Relaxed structures: InTe

A uniaxial stress strained InTe along [001]. Positive strain is tensile. The atoms and the rest of the lattice relaxed, so that the only stress is the imposed one.

InTe (Fm-3m), relaxed in PBE+D3(BJ) (CP2K):
{"group": "Fm-3m", "cell": {"a": 6.207}, "sites": [["In", "4a", 0, 0, 0], ["Te", "4b", 0, 0, 0.5]]}

InTe (Fm-3m), -1% uniaxial strain along [001], relaxed in PBE (VASP):
{"group": "I4/mmm", "cell": {"a": 4.455, "c": 6.224}, "sites": [["In", "2a", 0, 0, 0], ["Te", "2b", 0, 0, 0.5]]}

InTe (Fm-3m), -1% uniaxial strain along [001], relaxed in PBE+D3(BJ) (CP2K):
{"group": "I4/mmm", "cell": {"a": 4.397, "c": 6.145}, "sites": [["In", "2a", 0, 0, 0], ["Te", "2b", 0, 0, 0.5]]}

InTe (Fm-3m), -2% uniaxial strain along [001], relaxed in PBE (VASP):
{"group": "I4/mmm", "cell": {"a": 4.465, "c": 6.161}, "sites": [["In", "2a", 0, 0, 0], ["Te", "2b", 0, 0, 0.5]]}

InTe (Fm-3m), -2% uniaxial strain along [001], relaxed in PBE+D3(BJ) (CP2K):
{"group": "I4/mmm", "cell": {"a": 4.407, "c": 6.083}, "sites": [["In", "2a", 0, 0, 0], ["Te", "2b", 0, 0, 0.5]]}

InTe (Fm-3m), -3% uniaxial strain along [001], relaxed in PBE (VASP):
{"group": "I4/mmm", "cell": {"a": 4.483, "c": 6.098}, "sites": [["In", "2a", 0, 0, 0], ["Te", "2b", 0, 0, 0.5]]}

InTe (Fm-3m), -3% uniaxial strain along [001], relaxed in PBEsol (GPAW):
{"group": "I4/mmm", "cell": {"a": 4.373, "c": 5.96}, "sites": [["In", "2a", 0, 0, 0], ["Te", "2b", 0, 0, 0.5]]}

InTe (Fm-3m), -3% uniaxial strain along [001], relaxed in r2SCAN (VASP):
{"group": "I4/mmm", "cell": {"a": 4.447, "c": 6.044}, "sites": [["In", "2a", 0, 0, 0], ["Te", "2b", 0, 0, 0.5]]}

InTe (Fm-3m), -3% uniaxial strain along [001], relaxed in PBE+D3(BJ) (CP2K):
{"group": "I4/mmm", "cell": {"a": 4.419, "c": 6.021}, "sites": [["In", "2a", 0, 0, 0], ["Te", "2b", 0, 0, 0.5]]}

InTe (Fm-3m), -3% uniaxial strain along [001], other dimensions held, relaxed in PBE (VASP):
{"group": "I4/mmm", "cell": {"a": 4.446, "c": 6.098}, "sites": [["In", "2a", 0, 0, 0], ["Te", "2b", 0, 0, 0.5]]}

InTe (Fm-3m), -3% uniaxial strain along [001], other dimensions held, relaxed in PBE+D3(BJ) (CP2K):
{"group": "I4/mmm", "cell": {"a": 4.389, "c": 6.021}, "sites": [["In", "2a", 0, 0, 0], ["Te", "2b", 0, 0, 0.5]]}
